Relaxed structures: Sr2Sb2Te

Films of Sr2Sb2Te with (101) faces were cut to different thicknesses. Each has the bulk's composition, and bare surfaces. Indices refer to the conventional cell of the ordered crystal (I4/mmm). The in-plane lattice was held at the bulk's, and all atoms relaxed.

Sr2Sb2Te (I4/mmm), relaxed in r2SCAN+SOC:
{"group": "I4/mmm", "cell": {"a": 4.337, "c": 17.958}, "sites": [["Sb", "4d", 0, 0.5, 0.25], ["Sr", "4e", 0, 0, 0.3967], ["Te", "2a", 0, 0, 0]]}

The (101) surface of Sr2Sb2Te (I4/mmm), 4.2 Å film, relaxed in r2SCAN:
5
Lattice="9.4925 0.0079 0 -0.9931 4.2191 0 0 0 16.3085" pbc="T T F"
Sr 8.027 1.889 7.208
Sb 4.899 3.38 7.15
Te 0.997 0.235 8.154
Sr 2.466 2.807 9.1
Sb 5.594 1.317 9.158

The (101) surface of Sr2Sb2Te (I4/mmm), 4.2 Å film, relaxed in PBEsol:
5
Lattice="9.3438 0 0 -0.981 4.1677 0 0 0 16.3085" pbc="T T F"
Sr 7.9 1.86 7.175
Sb 4.803 3.33 7.153
Te 0.981 0.231 8.154
Sr 2.424 2.77 9.134
Sb 5.522 1.3 9.155

The (101) surface of Sr2Sb2Te (I4/mmm), 4.2 Å film, relaxed in r2SCAN+SOC:
5
Lattice="9.4881 0.0057 0 -0.9936 4.2212 0 0 0 16.3085" pbc="T T F"
Sb 4.898 3.38 7.149
Sr 8.022 1.888 7.209
Te 0.996 0.234 8.154
Sr 2.465 2.808 9.099
Sb 5.589 1.316 9.16

The (101) surface of Sr2Sb2Te (I4/mmm), 8.3 Å film, relaxed in r2SCAN:
10
Lattice="9.4925 0.0079 0 -0.9931 4.2191 0 0 0 20.4698" pbc="T T F"
Sr 8.212 1.933 6.875
Sb 5.021 3.408 6.954
Te 0.966 0.227 8.355
Sb 5.815 1.369 8.914
Sr 2.765 2.877 9.484
Sr 8.725 2.054 10.986
Sb 5.675 3.562 11.556
Te 2.024 0.477 12.115
Sb 6.469 1.523 13.516
Sr 3.278 2.998 13.595

The (101) surface of Sr2Sb2Te (I4/mmm), 8.3 Å film, relaxed in PBEsol:
10
Lattice="9.3438 0 0 -0.981 4.1677 0 0 0 20.4698" pbc="T T F"
Sr 8.062 1.898 6.912
Sb 4.935 3.361 7.032
Te 0.913 0.215 8.411
Sb 5.717 1.346 8.995
Sr 2.698 2.834 9.499
Sr 8.607 2.026 10.971
Sb 5.589 3.515 11.475
Te 2.03 0.478 12.058
Sb 6.371 1.5 13.438
Sr 3.244 2.963 13.558

The (101) surface of Sr2Sb2Te (I4/mmm), 8.3 Å film, relaxed in r2SCAN+SOC:
10
Lattice="9.4881 0.0057 0 -0.9936 4.2212 0 0 0 20.4698" pbc="T T F"
Sr 8.206 1.931 6.875
Sb 5.019 3.409 6.953
Te 0.965 0.227 8.355
Sb 5.81 1.368 8.915
Sr 2.764 2.878 9.483
Sr 8.72 2.052 10.987
Sb 5.673 3.563 11.555
Te 2.024 0.476 12.115
Sb 6.465 1.522 13.517
Sr 3.277 2.999 13.595

The (101) surface of Sr2Sb2Te (I4/mmm), 12.5 Å film, relaxed in r2SCAN:
15
Lattice="9.4925 0.0079 0 -0.9931 4.2191 0 0 0 24.6312" pbc="T T F"
Sr 8.387 1.974 6.78
Sb 5.182 3.446 6.835
Te 1.169 0.275 8.293
Sb 5.981 1.408 8.797
Sr 2.952 2.921 9.468
Sr 8.894 2.093 10.797
Sb 5.815 3.595 11.356
Te 1.994 0.469 12.316
Sb 6.672 1.57 13.275
Sr 3.593 3.072 13.834
Sr 0.042 2.236 15.163
Sb 6.506 3.758 15.835
Te 2.818 0.663 16.338
Sb 7.305 1.719 17.796
Sr 4.099 3.191 17.851

The (101) surface of Sr2Sb2Te (I4/mmm), 12.5 Å film, relaxed in PBEsol:
15
Lattice="9.3438 0 0 -0.981 4.1677 0 0 0 24.6312" pbc="T T F"
Sr 8.211 1.933 6.863
Sb 5.068 3.392 6.963
Te 1.105 0.26 8.378
Sb 5.863 1.38 8.93
Sr 2.862 2.873 9.534
Sr 8.754 2.061 10.827
Sb 5.724 3.547 11.349
Te 1.962 0.462 12.316
Sb 6.562 1.545 13.282
Sr 3.533 3.031 13.804
Sr 0.081 2.218 15.097
Sb 6.424 3.711 15.701
Te 2.819 0.663 16.253
Sb 7.218 1.699 17.668
Sr 4.076 3.159 17.768

The (101) surface of Sr2Sb2Te (I4/mmm), 12.5 Å film, relaxed in r2SCAN+SOC:
15
Lattice="9.4881 0.0057 0 -0.9936 4.2212 0 0 0 24.6312" pbc="T T F"
Sr 8.383 1.973 6.78
Sb 5.183 3.447 6.832
Te 1.169 0.275 8.292
Sb 5.978 1.407 8.796
Sr 2.952 2.922 9.463
Sr 8.889 2.092 10.799
Sb 5.812 3.596 11.355
Te 1.993 0.469 12.316
Sb 6.667 1.569 13.276
Sr 3.59 3.073 13.832
Sr 0.039 2.237 15.169
Sb 6.502 3.758 15.835
Te 2.816 0.663 16.339
Sb 7.297 1.718 17.799
Sr 4.096 3.192 17.852

The (101) surface of Sr2Sb2Te (I4/mmm), 16.6 Å film, relaxed in r2SCAN:
20
Lattice="9.4925 0.0079 0 -0.9931 4.2191 0 0 0 28.7925" pbc="T T F"
Sr 8.5 2.001 6.702
Sb 5.299 3.474 6.735
Te 1.272 0.299 8.25
Sb 6.088 1.433 8.698
Sr 3.071 2.949 9.388
Sr 8.985 2.115 10.714
Sb 5.886 3.612 11.267
Te 2.108 0.496 12.312
Sb 6.776 1.595 13.172
Sr 3.746 3.108 13.885
Sr 0.245 2.284 14.907
Sb 6.707 3.805 15.62
Te 2.876 0.677 16.481
Sb 7.597 1.788 17.525
Sr 4.498 3.285 18.079
Sr 0.92 2.443 19.405
Sb 7.396 3.967 20.094
Te 3.712 0.874 20.542
Sb 8.184 1.926 22.057
Sr 4.983 3.399 22.09

The (101) surface of Sr2Sb2Te (I4/mmm), 16.6 Å film, relaxed in PBEsol:
20
Lattice="9.3438 0 0 -0.981 4.1677 0 0 0 28.7925" pbc="T T F"
Sr 8.292 1.952 6.829
Sb 5.15 3.411 6.912
Te 1.178 0.277 8.375
Sb 5.943 1.399 8.879
Sr 2.951 2.894 9.511
Sr 8.821 2.076 10.785
Sb 5.77 3.557 11.312
Te 2.078 0.489 12.336
Sb 6.645 1.564 13.232
Sr 3.666 3.062 13.902
Sr 0.258 2.26 14.891
Sb 6.623 3.758 15.561
Te 2.827 0.665 16.457
Sb 7.497 1.765 17.481
Sr 4.447 3.246 18.008
Sr 0.973 2.428 19.281
Sb 7.325 3.923 19.914
Te 3.727 0.877 20.418
Sb 8.118 1.911 21.881
Sr 4.976 3.371 21.964

The (101) surface of Sr2Sb2Te (I4/mmm), 16.6 Å film, relaxed in r2SCAN+SOC:
20
Lattice="9.4881 0.0057 0 -0.9936 4.2212 0 0 0 28.7925" pbc="T T F"
Sr 8.496 2 6.701
Sb 5.3 3.475 6.733
Te 1.272 0.299 8.25
Sb 6.085 1.432 8.699
Sr 3.072 2.951 9.381
Sr 8.981 2.114 10.715
Sb 5.884 3.613 11.266
Te 2.106 0.496 12.313
Sb 6.771 1.594 13.173
Sr 3.744 3.109 13.882
Sr 0.244 2.285 14.911
Sb 6.704 3.806 15.62
Te 2.876 0.677 16.48
Sb 7.592 1.787 17.526
Sr 4.495 3.285 18.077
Sr 0.916 2.443 19.412
Sb 7.391 3.967 20.094
Te 3.71 0.873 20.543
Sb 8.176 1.924 22.059
Sr 4.98 3.4 22.091
